In4GaP4Sb (R3m)

The starting structure is that of InP (F-43m), with 1/5 of the In replaced by Ga and 1/5 of the P replaced by Sb in one ordered arrangement.

Structure relaxed by r2SCAN in the program VASP. Relaxed separately: PBEsol (VASP), the machine-learned potential PET-MAD-S 1.6 and SOGGA11 (VASP).

Computing times, on virtual CPUs of a shared Intel Xeon server
Method | k-points | One run
r2SCAN (VASP) | 8×8×8 | 3.5 min on 6 CPUs
PBEsol (VASP) | 8×8×8 | 3.3 min on 2 CPUs
SOGGA11 (VASP) | 8×8×8 | 3.3 min on 4 CPUs
HSE06 (VASP) | 4×4×4 | 28 min on 16 CPUs
PET-MAD-S 1.6 | n/a | under 1 s on 1 CPU
One run is the wall time to compute the 10-atom cell from scratch, at fixed geometry with those k-points, plus any analysis of its bands, orbitals and charges, which differs between methods.

The formation energy's elemental references include orthorhombic P. SOGGA11 is a GGA of the Minnesota family, which keeps the gradient expansion to second order and was otherwise fitted to molecules.

The crystal is trigonal (R3m). Its primitive cell in POSCAR format:
In4GaP4Sb
1.0
-4.1981 0 0
2.0991 -3.6357 0
2.0991 1.2119 17.2694
P Ga In Sb
4 1 4 1
Direct
0.1083 0.0541 0.1624
0.8921 0.446 0.3381
0.6898 0.8449 0.5347
0.3099 0.6549 0.9648
0.8008 0.4004 0.2012
0.0094 0.0047 0.014
0.5909 0.7955 0.3864
0.389 0.1945 0.5836
0.2121 0.6061 0.8182
0.4977 0.2489 0.7466

Ga has 4 P at 2.37 to 2.51 Å.

Method | Formation energy (eV/atom) | Volume per atom (Å³) | Bulk modulus (GPa)
r2SCAN | −0.296 | 26.36 | n/a
PBEsol | −0.149 | 26.01 | n/a
PET-MAD-S 1.6 | −0.309 | 26.24 | 61
SOGGA11 | −0.122 | 26.76 | n/a

It has no band gap in r2SCAN.

At 0 K, PET-MAD-S 1.6 finds no imaginary vibration in a supercell of 40 atoms.